Relaxed structures: HgZnS2

Hydrostatic pressure was applied to HgZnS2. The atoms and the lattice relaxed at each pressure.

HgZnS2 (P3m1), at 1 GPa, relaxed in PBEsol (VASP):
{"group": "P3m1", "cell": {"a": 3.925, "c": 6.558}, "sites": [["Hg", "1c", "2/3", "1/3", 0.0123], ["S", "1a", 0, 0, 0.8481], ["S", "1c", "2/3", "1/3", 0.3925], ["Zn", "1a", 0, 0, 0.4972]]}

HgZnS2 (P3m1), at 2 GPa, relaxed in PBEsol (VASP):
{"group": "P3m1", "cell": {"a": 3.904, "c": 6.539}, "sites": [["Hg", "1c", "2/3", "1/3", 0.0131], ["S", "1a", 0, 0, 0.8474], ["S", "1c", "2/3", "1/3", 0.3925], ["Zn", "1a", 0, 0, 0.497]]}

HgZnS2 (P3m1), at 3 GPa, relaxed in PBEsol (VASP):
{"group": "P3m1", "cell": {"a": 3.883, "c": 6.522}, "sites": [["Hg", "1c", "2/3", "1/3", 0.014], ["S", "1a", 0, 0, 0.8467], ["S", "1c", "2/3", "1/3", 0.3925], ["Zn", "1a", 0, 0, 0.4968]]}
